Magnetic moments of Ca2VRuO6 (P21/c)

The starting structure is that of Ca2NiOsO6 (P21/c), with Ni replaced by V, and Os replaced by Ru.

Method
VASP relaxed the atoms and the lattice in PBE+U, with PBE PAW potentials (O, Ca_pv, V_pv, Ru_pv), a 520 eV cutoff, Gaussian smearing of 0.05 eV, U = 3.25 eV on V d and 5×4×3 k-points along the computed cell's own vectors. r2SCAN was run once at that geometry, with no U, from the same starting spins. The spins are collinear and spin–orbit coupling is left out, so no moment has an orbital part. An atom's moment is the part within a sphere round it, so the atoms' moments needn't add up to the cell's. In a test, such moments on V to Ni lay typically 0.2 to 0.4 μB from measured ordered moments. In a test, a search of spin orders like the one below ended with antiparallel spins for three in four known antiferromagnets, and with parallel ones for seven in eight ferromagnets.

Computing times, on virtual CPUs of a shared server
Method | k-points | Work | Runs | Total CPU time
PBE+U (VASP) | 5×4×3 | 1 cell of 20 atoms, relaxed | 9 | 16 h
r2SCAN (VASP) | 5×4×3 | 1 cell of 20 atoms, fixed geometry | 1 | 2.2 h
A total includes any relaxation, mostly from another method's geometry, and further runs for band edges, spin states, other properties or references, whose cells and meshes can differ.

In a metal, r2SCAN tends to overstate moments. The PBE+U formation energy is against the pure elements, each relaxed by the same method but with no U on V. It includes the fitted corrections of Wang et al. (2021) that the Materials Project uses: −0.687 eV for each O and −1.700 eV for each V. In a test on known compounds, such values lay typically 0.05 eV per atom from measured enthalpies, and over 0.18 in one case of ten. It doesn't show whether the crystal is stable against other compounds.

Structure
The crystal is monoclinic (P21/c). Its 20-atom cell in extended XYZ format, in Å:
20
Lattice="5.3986 0 -0.0301 0 5.5516 0 -5.4022 0 7.6465" pbc="T T T"
O 1.626 3.892 3.479
O 1.072 1.116 0.314
O -1.629 1.659 4.137
O -1.075 4.435 7.303
O -1.07 4.434 4.13
O -1.635 1.658 7.31
O 1.066 1.118 3.487
O 1.631 3.894 0.306
O -0.425 2.9 1.95
O 3.122 0.125 1.844
O -3.126 5.427 5.773
O 0.421 2.651 5.667
Ca 0.052 5.265 1.905
Ca 2.645 2.489 1.888
Ca -0.056 0.287 5.711
Ca -2.649 3.062 5.729
V 2.699 0 -0.015
V -0.002 2.776 3.808
Ru -2.701 0 3.823
Ru 0 2.776 0

Spin moments in μB, in the same order of atoms:
PBE+U: 0.10 0.10 0.10 0.10 0.10 0.10 0.10 0.10 0.05 0.05 0.05 0.05 0.01 0.01 0.01 0.01 0.95 0.95 1.36 1.36
r2SCAN: 0.09 0.09 0.09 0.09 0.07 0.07 0.07 0.07 0.06 0.06 0.06 0.06 0.00 0.00 0.00 0.00 0.25 0.25 1.29 1.29

Results
Property | Method and value
Net spin moment of the 20-atom cell | PBE+U gives 6.00 μB, r2SCAN gives 4.14 μB
Formation energy | PBE+U gives −2.596 eV/atom
Volume | PBE+U gives 11.41 Å³ per atom

In PBE+U the state given has parallel spins, and no gap or one of under 0.1 eV. Its spins started with sizes of 3 μB on V and 2 μB on Ru. The crystal was first relaxed from a start with parallel spins, and two other patterns of signs were then tried at that geometry. The first state is the one given. The nearest other had antiparallel spins that cancel, and lay 26 meV per atom of Ru or V above it. An order that wasn't tried may lie lower. The relaxation kept the symmetry of the atoms and their starting spins. Any distortions of under 0.02 Å were then averaged out. r2SCAN reached another spin state than PBE+U did.